Computed properties of ZnCuHf2O6 (R3)

This crystal was modelled from ZnSnO3 (R-3) by replacing 50% of the Zn by Cu in an ordered pattern, then replacing Sn by Hf.

Structure relaxed by r2SCAN in the program VASP. Relaxed separately: PBEsol (VASP) and the machine-learned potential MACE-MPA-0.

Computing times, on virtual CPUs of a shared Intel Xeon server
Method | k-points | One run
r2SCAN (VASP) | 7×7×7 | not given
r2SCAN (GPAW) | 7×7×7 | 8.3 min on 8 CPUs
PBEsol (VASP) | 7×7×7 | not given
rMS-RPBEl (VASP) | 7×7×7 | not given
MACE-MPA-0 | n/a | under 1 s on 1 CPU
PBEsol+DMFT (w2dynamics) | 8×8×8 | not given
One run is the wall time to compute the 10-atom cell from scratch, at fixed geometry with those k-points, plus any analysis of its bands, orbitals and charges, which differs between methods. DMFT's k-points and times are for primitive cells, which can have fewer atoms, and one run covers its bands and all the iterations of its loop.

A machine-learned potential finds that this structure, once disturbed, distorts and gains at least 33 meV per atom. r2SCAN often misses the gap of magnetic compounds like this one. The density of states is a broadened average over interpolated bands, and can be 20% or more from the value at the Fermi level itself. Bulk ZnCuHf2O6 was computed with parallel spins. At its relaxed geometry under PBEsol, one antiparallel start ends about 25 meV per magnetic atom higher, and no other order was tried.

Property | r2SCAN | PBEsol | MACE-MPA-0
Formation energy (eV/atom) | −2.670 | −2.453 | −2.529
Spin moment per atom (μB) | 0.10 | 0.10 | n/a
Volume per atom (Å³) | 11.41 | 11.31 | 11.83
Density of states at E_F (states/eV per atom) | 0.44 | 0.42 | n/a

It has no band gap in r2SCAN, and the states at the Fermi level are mainly Cu d. The hybrid HSE06 in the program VASP has no result, as it failed a test of convergence. Dynamical mean-field theory (PBEsol+DMFT in w2dynamics; U = 9.4 eV and J = 0.98 eV on Cu d; a static U of 8 eV on O p) describes the paramagnet at 600 K. Such results depend on U and J, and a gap is typically 0.6 eV off. The paramagnet is an insulator, whose states are 29% Cu d just below the gap and 87% just above. It has a gap of about 4.5 eV and unscreened d moments of up to 0.9 μB.

At 0 K, MACE-MPA-0 finds it unstable against strain.

The crystal is trigonal (R3). Its primitive cell in extended XYZ format, in Å:
10
Lattice="2.6595 1.5355 4.6547 -2.6595 1.5355 4.6547 0 -3.071 4.6547" pbc="T T T"
O -1.057 -1.5 5.803
O 1.05 1.511 8.191
O -0.771 1.665 5.803
O 0.783 -1.665 8.191
O 1.828 -0.165 5.803
O -1.834 0.154 8.191
Cu 0 0 11.962
Zn 0 0 1.929
Hf 0 0 9.015
Hf 0 0 4.936